Relaxed structures: IrCo2Ga

The amount of Mn in IrCo2Ga was varied, by putting it in place of one Co atom (next to 4 Co and 4 Ir) in cells of 32, 16 and 8 atoms. In each cell the atoms and the lattice relaxed.

IrCo2Ga (F-43m), spin-polarized, relaxed in mBEEF (VASP):
{"group": "F-43m", "cell": {"a": 5.825}, "sites": [["Co", "4a", 0, 0, 0], ["Co", "4c", 0.25, 0.25, 0.25], ["Ga", "4d", 0.25, 0.25, 0.75], ["Ir", "4b", 0, 0, 0.5]]}

Mn substituting for Co (next to 4 Co and 4 Ir) in IrCo2Ga (F-43m), 6.25% Mn, spin-polarized, relaxed in PBEsol (our DFT code):
{"group": "F-43m", "cell": {"a": 11.625}, "sites": [["Co", "4c", 0.25, 0.25, 0.25], ["Co", "16e", 0.1239, 0.1239, 0.6239], ["Co", "16e", 0.1249, 0.1249, 0.1249], ["Co", "24f", 0, 0, 0.2504], ["Ga", "4a", 0, 0, 0], ["Ga", "4b", 0, 0, 0.5], ["Ga", "24g", 0.0004, 0.25, 0.75], ["Ir", "16e", 0.1243, 0.1243, 0.8757], ["Ir", "16e", 0.1253, 0.1253, 0.3747], ["Mn", "4d", 0.25, 0.25, 0.75]]}

Mn substituting for Co (next to 4 Co and 4 Ir) in IrCo2Ga (F-43m), 12.5% Mn, spin-polarized, relaxed in PBEsol (our DFT code):
{"group": "P-43m", "cell": {"a": 5.821}, "sites": [["Co", "3d", 0, 0, 0.5], ["Co", "4e", 0.2476, 0.2476, 0.7524], ["Ga", "1a", 0, 0, 0], ["Ga", "3c", 0, 0.5, 0.5], ["Ir", "4e", 0.2491, 0.2491, 0.2491], ["Mn", "1b", 0.5, 0.5, 0.5]]}

Mn substituting for Co (next to 4 Co and 4 Ir) in IrCo2Ga (F-43m), 25% Mn, spin-polarized, relaxed in PBEsol (our DFT code):
8
Lattice="2.9154 0 2.9154 2.9154 0 -2.9154 0 5.8383 0" pbc="T T T"
Co 1.458 1.46 -1.458
Ga 1.458 4.379 -1.458
Co 0 0.034 0
Ir 2.915 0.009 0
Ir 0 2.91 0
Co 2.915 2.885 0
Ga 1.458 1.46 1.458
Mn 1.458 4.379 1.458

Mn substituting for Co (next to 4 Co and 4 Ir) in IrCo2Ga (F-43m), 25% Mn, spin-polarized, relaxed in mBEEF (VASP):
8
Lattice="2.9276 0 2.9276 2.9276 0 -2.9276 0 5.9407 0" pbc="T T T"
Co 1.464 1.485 -1.464
Ga 1.464 4.456 -1.464
Co 0 0.033 0
Ir 2.928 0.021 0
Ir 0 2.949 0
Co 2.928 2.937 0
Ga 1.464 1.485 1.464
Mn 1.464 4.456 1.464
